Relaxed structures: Mg3SnSi2O8

Biaxial strain was applied to Mg3SnSi2O8 in the (100) plane. Positive strain is tensile. Indices refer to the conventional cell of the ordered crystal (C2/m). The atoms and the rest of the lattice relaxed, so that the only stress is the imposed one.

Mg3SnSi2O8 (C2/m), -2% biaxial strain in the (100) plane, relaxed in HSE06 (VASP):
{"group": "C2/m", "cell": {"a": 12.148, "b": 5.71, "c": 4.853, "beta": 95.35}, "sites": [["Mg", "2a", 0, 0, 0], ["Mg", "4f", 0.25, 0.25, 0.5], ["O", "4i", 0.1793, 0.5, 0.7339], ["O", "4i", 0.2133, 0, 0.7511], ["O", "8j", 0.103, 0.2678, 0.1757], ["Si", "4i", 0.1673, 0.5, 0.0634], ["Sn", "2d", 0, 0.5, 0.5]]}

Mg3SnSi2O8 (C2/m), -2% biaxial strain in the (100) plane, relaxed in PBEsol (VASP):
{"group": "C2/m", "cell": {"a": 11.929, "b": 5.746, "c": 4.872, "beta": 94.99}, "sites": [["Mg", "2a", 0, 0, 0], ["Mg", "4f", 0.25, 0.25, 0.5], ["O", "4i", 0.1811, 0.5, 0.7334], ["O", "4i", 0.208, 0, 0.7508], ["O", "8j", 0.1038, 0.2673, 0.1788], ["Si", "4i", 0.1694, 0.5, 0.064], ["Sn", "2d", 0, 0.5, 0.5]]}

Mg3SnSi2O8 (C2/m), -2% biaxial strain in the (100) plane, relaxed in r2SCAN (VASP):
{"group": "C2/m", "cell": {"a": 12.037, "b": 5.716, "c": 4.851, "beta": 95.49}, "sites": [["Mg", "2a", 0, 0, 0], ["Mg", "4f", 0.25, 0.25, 0.5], ["O", "4i", 0.181, 0.5, 0.7333], ["O", "4i", 0.2101, 0, 0.7499], ["O", "8j", 0.1043, 0.2677, 0.176], ["Si", "4i", 0.1692, 0.5, 0.0631], ["Sn", "2d", 0, 0.5, 0.5]]}

Mg3SnSi2O8 (C2/m), -1% biaxial strain in the (100) plane, relaxed in HSE06 (VASP):
{"group": "C2/m", "cell": {"a": 11.953, "b": 5.768, "c": 4.902, "beta": 95.27}, "sites": [["Mg", "2a", 0, 0, 0], ["Mg", "4f", 0.25, 0.25, 0.5], ["O", "4i", 0.1808, 0.5, 0.7384], ["O", "4i", 0.2102, 0, 0.7471], ["O", "8j", 0.1038, 0.2697, 0.177], ["Si", "4i", 0.169, 0.5, 0.0652], ["Sn", "2d", 0, 0.5, 0.5]]}

Mg3SnSi2O8 (C2/m), -1% biaxial strain in the (100) plane, relaxed in PBEsol (VASP):
{"group": "C2/m", "cell": {"a": 11.73, "b": 5.804, "c": 4.921, "beta": 94.77}, "sites": [["Mg", "2a", 0, 0, 0], ["Mg", "4f", 0.25, 0.25, 0.5], ["O", "4i", 0.1827, 0.5, 0.7375], ["O", "4i", 0.2047, 0, 0.7476], ["O", "8j", 0.1046, 0.2692, 0.1796], ["Si", "4i", 0.1713, 0.5, 0.0655], ["Sn", "2d", 0, 0.5, 0.5]]}

Mg3SnSi2O8 (C2/m), -1% biaxial strain in the (100) plane, relaxed in r2SCAN (VASP):
{"group": "C2/m", "cell": {"a": 11.85, "b": 5.774, "c": 4.9, "beta": 95.34}, "sites": [["Mg", "2a", 0, 0, 0], ["Mg", "4f", 0.25, 0.25, 0.5], ["O", "4i", 0.1825, 0.5, 0.7376], ["O", "4i", 0.2071, 0, 0.7464], ["O", "8j", 0.1049, 0.2695, 0.177], ["Si", "4i", 0.1708, 0.5, 0.0648], ["Sn", "2d", 0, 0.5, 0.5]]}

Mg3SnSi2O8 (C2/m), +1% biaxial strain in the (100) plane, relaxed in HSE06 (VASP):
{"group": "C2/m", "cell": {"a": 11.622, "b": 5.885, "c": 5.001, "beta": 95.02}, "sites": [["Mg", "2a", 0, 0, 0], ["Mg", "4f", 0.25, 0.25, 0.5], ["O", "4i", 0.1831, 0.5, 0.7464], ["O", "4i", 0.205, 0, 0.7413], ["O", "8j", 0.1049, 0.2733, 0.179], ["Si", "4i", 0.1718, 0.5, 0.0684], ["Sn", "2d", 0, 0.5, 0.5]]}

Mg3SnSi2O8 (C2/m), +1% biaxial strain in the (100) plane, relaxed in PBEsol (VASP):
{"group": "C2/m", "cell": {"a": 11.382, "b": 5.922, "c": 5.021, "beta": 94.24}, "sites": [["Mg", "2a", 0, 0, 0], ["Mg", "4f", 0.25, 0.25, 0.5], ["O", "4i", 0.1851, 0.5, 0.7444], ["O", "4i", 0.199, 0, 0.7435], ["O", "8j", 0.1057, 0.273, 0.181], ["Si", "4i", 0.1744, 0.5, 0.0679], ["Sn", "2d", 0, 0.5, 0.5]]}

Mg3SnSi2O8 (C2/m), +1% biaxial strain in the (100) plane, relaxed in r2SCAN (VASP):
{"group": "C2/m", "cell": {"a": 11.517, "b": 5.891, "c": 4.999, "beta": 94.92}, "sites": [["Mg", "2a", 0, 0, 0], ["Mg", "4f", 0.25, 0.25, 0.5], ["O", "4i", 0.1847, 0.5, 0.745], ["O", "4i", 0.2018, 0, 0.7416], ["O", "8j", 0.106, 0.2732, 0.1788], ["Si", "4i", 0.1737, 0.5, 0.0676], ["Sn", "2d", 0, 0.5, 0.5]]}

Mg3SnSi2O8 (C2/m), +2% biaxial strain in the (100) plane, relaxed in HSE06 (VASP):
{"group": "C2/m", "cell": {"a": 11.472, "b": 5.943, "c": 5.05, "beta": 94.87}, "sites": [["Mg", "2a", 0, 0, 0], ["Mg", "4f", 0.25, 0.25, 0.5], ["O", "4i", 0.184, 0.5, 0.75], ["O", "4i", 0.2027, 0, 0.7393], ["O", "8j", 0.1053, 0.275, 0.18], ["Si", "4i", 0.173, 0.5, 0.0698], ["Sn", "2d", 0, 0.5, 0.5]]}

Mg3SnSi2O8 (C2/m), +2% biaxial strain in the (100) plane, relaxed in PBEsol (VASP):
{"group": "C2/m", "cell": {"a": 11.221, "b": 5.98, "c": 5.07, "beta": 93.91}, "sites": [["Mg", "2a", 0, 0, 0], ["Mg", "4f", 0.25, 0.25, 0.5], ["O", "4i", 0.1861, 0.5, 0.7473], ["O", "4i", 0.1962, 0, 0.7427], ["O", "8j", 0.1062, 0.2749, 0.1817], ["Si", "4i", 0.1759, 0.5, 0.0687], ["Sn", "2d", 0, 0.5, 0.5]]}

Mg3SnSi2O8 (C2/m), +2% biaxial strain in the (100) plane, relaxed in r2SCAN (VASP):
{"group": "C2/m", "cell": {"a": 11.366, "b": 5.949, "c": 5.048, "beta": 94.69}, "sites": [["Mg", "2a", 0, 0, 0], ["Mg", "4f", 0.25, 0.25, 0.5], ["O", "4i", 0.1856, 0.5, 0.7483], ["O", "4i", 0.1994, 0, 0.7401], ["O", "8j", 0.1065, 0.275, 0.1796], ["Si", "4i", 0.1749, 0.5, 0.0688], ["Sn", "2d", 0, 0.5, 0.5]]}

Mg3SnSi2O8 (C2/m), +2% biaxial strain in the (100) plane, other dimensions held, relaxed in HSE06 (VASP):
{"group": "C2/m", "cell": {"a": 11.782, "b": 5.943, "c": 5.051, "beta": 95.24}, "sites": [["Mg", "2a", 0, 0, 0], ["Mg", "4f", 0.25, 0.25, 0.5], ["O", "4i", 0.1817, 0.5, 0.7501], ["O", "4i", 0.2091, 0, 0.7384], ["O", "8j", 0.1039, 0.2742, 0.1787], ["Si", "4i", 0.1698, 0.5, 0.0698], ["Sn", "2d", 0, 0.5, 0.5]]}

Mg3SnSi2O8 (C2/m), +2% biaxial strain in the (100) plane, other dimensions held, relaxed in PBEsol (VASP):
{"group": "C2/m", "cell": {"a": 11.551, "b": 5.98, "c": 5.071, "beta": 94.6}, "sites": [["Mg", "2a", 0, 0, 0], ["Mg", "4f", 0.25, 0.25, 0.5], ["O", "4i", 0.1838, 0.5, 0.748], ["O", "4i", 0.2033, 0, 0.7404], ["O", "8j", 0.1046, 0.274, 0.1807], ["Si", "4i", 0.1722, 0.5, 0.0693], ["Sn", "2d", 0, 0.5, 0.5]]}

Mg3SnSi2O8 (C2/m), +2% biaxial strain in the (100) plane, other dimensions held, relaxed in r2SCAN (VASP):
{"group": "C2/m", "cell": {"a": 11.681, "b": 5.949, "c": 5.049, "beta": 95.23}, "sites": [["Mg", "2a", 0, 0, 0], ["Mg", "4f", 0.25, 0.25, 0.5], ["O", "4i", 0.1835, 0.5, 0.7485], ["O", "4i", 0.2058, 0, 0.7387], ["O", "8j", 0.1051, 0.2742, 0.1783], ["Si", "4i", 0.1717, 0.5, 0.0689], ["Sn", "2d", 0, 0.5, 0.5]]}
